Relaxed structures: CrNbN2

Hydrostatic pressure was applied to CrNbN2. The atoms and the lattice relaxed at each pressure.

CrNbN2 (R-3m), spin-polarized, unstable to distortion according to a learned potential, relaxed in r2SCAN (VASP) (doubtful: it relaxed to a cell whose proportions differ from the given one's by over 8%):
{"group": "R-3m", "cell": {"a": 3.006, "c": 15.181}, "sites": [["Cr", "3a", 0, 0, 0], ["N", "6c", 0, 0, 0.2573], ["Nb", "3b", 0, 0, 0.5]]}

CrNbN2 (R-3m), at 5 GPa, spin-polarized, relaxed in PBEsol (Quantum ESPRESSO):
{"group": "R-3m", "cell": {"a": 3.025, "c": 14.058}, "sites": [["Cr", "3a", 0, 0, 0], ["N", "6c", 0, 0, 0.2579], ["Nb", "3b", 0, 0, 0.5]]}

CrNbN2 (R-3m), at 5 GPa, spin-polarized, relaxed in r2SCAN (VASP) (doubtful: it relaxed to a cell whose proportions differ from the given one's by over 8%):
{"group": "R-3m", "cell": {"a": 2.991, "c": 15.078}, "sites": [["Cr", "3a", 0, 0, 0], ["N", "6c", 0, 0, 0.2575], ["Nb", "3b", 0, 0, 0.5]]}

CrNbN2 (R-3m), at 10 GPa, spin-polarized, relaxed in PBEsol (Quantum ESPRESSO):
{"group": "R-3m", "cell": {"a": 3.013, "c": 13.95}, "sites": [["Cr", "3a", 0, 0, 0], ["N", "6c", 0, 0, 0.258], ["Nb", "3b", 0, 0, 0.5]]}

CrNbN2 (R-3m), at 10 GPa, spin-polarized, relaxed in r2SCAN (VASP) (doubtful: it relaxed to a cell whose proportions differ from the given one's by over 8%):
{"group": "R-3m", "cell": {"a": 2.978, "c": 14.974}, "sites": [["Cr", "3a", 0, 0, 0], ["N", "6c", 0, 0, 0.2577], ["Nb", "3b", 0, 0, 0.5]]}

CrNbN2 (R-3m), at 15 GPa, spin-polarized, relaxed in PBEsol (Quantum ESPRESSO):
{"group": "R-3m", "cell": {"a": 3.003, "c": 13.85}, "sites": [["Cr", "3a", 0, 0, 0], ["N", "6c", 0, 0, 0.2582], ["Nb", "3b", 0, 0, 0.5]]}

CrNbN2 (R-3m), at 15 GPa, spin-polarized, relaxed in r2SCAN (VASP) (doubtful: it relaxed to a cell whose proportions differ from the given one's by over 8%):
{"group": "R-3m", "cell": {"a": 2.966, "c": 14.871}, "sites": [["Cr", "3a", 0, 0, 0], ["N", "6c", 0, 0, 0.2578], ["Nb", "3b", 0, 0, 0.5]]}

CrNbN2 (R-3m), at 20 GPa, spin-polarized, relaxed in PBEsol (Quantum ESPRESSO):
{"group": "R-3m", "cell": {"a": 2.993, "c": 13.757}, "sites": [["Cr", "3a", 0, 0, 0], ["N", "6c", 0, 0, 0.2583], ["Nb", "3b", 0, 0, 0.5]]}

CrNbN2 (R-3m), at 20 GPa, spin-polarized, relaxed in r2SCAN (VASP) (doubtful: it relaxed to a cell whose proportions differ from the given one's by over 8%):
{"group": "R-3m", "cell": {"a": 2.957, "c": 14.757}, "sites": [["Cr", "3a", 0, 0, 0], ["N", "6c", 0, 0, 0.2579], ["Nb", "3b", 0, 0, 0.5]]}
